Crystal record: Co3PdTe8 (C2/m)

The starting structure is a calculated one from the Alexandria database (agm006023913).

We optimised the atoms and lattice with plane-wave r2SCAN in VASP, keeping the symmetry. We then ran OFR2 (VASP) on the result. For comparison we relaxed it with PBEsol (VASP) and the machine-learned potential PET-OMat-S.

Computing times, on virtual CPUs of a shared Intel Xeon server
Method | k-points | One run
r2SCAN (VASP) | 6×6×5 | not given
r2SCAN (GPAW) | 6×6×5 | 8.5 min on 8 CPUs
PBEsol (VASP) | 6×6×5 | not given
OFR2 (VASP) | 6×6×5 | not given
PET-OMat-S | n/a | under 1 s on 1 CPU
PBEsol+DMFT (w2dynamics) | 6×6×6 | not given
One run is the wall time to compute the 12-atom cell from scratch, at fixed geometry with those k-points, plus any analysis of its bands, orbitals and charges, which differs between methods. DMFT's k-points and times are for primitive cells, which can have fewer atoms, and one run covers its bands and all the iterations of its loop.

The properties listed below are for a state with no moment on Co. OFR2 is an orbital-free form of r2SCAN, made for metals, which takes the density's Laplacian in place of the kinetic energy density. The density of states is a broadened average over interpolated bands, and can be 20% or more from the value at the Fermi level itself. The k-mesh alone can make changes of about 3% in the density of states, so its trend here is hardly resolved.

data_Co3PdTe8
_symmetry_space_group_name_H-M 'C2/m'
_symmetry_Int_Tables_number 12
_cell_length_a 11.143
_cell_length_b 7.682
_cell_length_c 8.64
_cell_angle_alpha 90
_cell_angle_beta 129.51
_cell_angle_gamma 90
loop_
_atom_site_label
_atom_site_fract_x
_atom_site_fract_y
_atom_site_fract_z
Co1 0 0 0
Co2 0.25 0.25 0.5
Pd1 0 0.5 0
Te1 0.051 0 0.3355
Te2 0.5571 0 0.3523
Te3 0.2053 0.2385 0.1727

Property | Method and value
Formation energy (eV/atom) | r2SCAN gives −0.220, PBEsol gives −0.275, PET-OMat-S gives −0.245
Volume per atom (Å³) | r2SCAN gives 23.77, PBEsol gives 22.20, PET-OMat-S gives 23.79
Bulk modulus (GPa) | PET-OMat-S gives 42
Density of states within 0.4 eV of E_F (states/eV per atom) | r2SCAN gives 0.46, PBEsol gives 0.53, OFR2 gives 0.52

It has no band gap in r2SCAN, and the states at the Fermi level are mainly Te p and Co d. Dynamical mean-field theory (PBEsol+DMFT in w2dynamics; U = 7.3 eV and J = 0.88 eV on Co d; U = 5.1 eV and J = 0.7 eV on Pd d; a static U of 2 eV on Te p) describes the paramagnet at 600 K. Such results depend on U and J, and some true Mott insulators stay metals. The paramagnet is a Fermi liquid. It has a mass enhancement of 1.1 and no large unscreened d moment.

At 0 K, PET-OMat-S finds no imaginary vibration in a supercell of 48 atoms.